Relaxed structures: Ba2BiTaO6

In Ba2BiTaO6, every Bi atom was replaced by Al, Ru or La. Each began in the structure of Ba2BiTaO6, and the atoms and the lattice relaxed within its symmetry.

Ba2AlTaO6 (Fm-3m), relaxed in PBE (GPAW):
{"group": "Fm-3m", "cell": {"a": 8.053}, "sites": [["Al", "4a", 0, 0, 0], ["Ba", "8c", 0.25, 0.25, 0.25], ["O", "24e", 0, 0, 0.2483], ["Ta", "4b", 0, 0, 0.5]]}
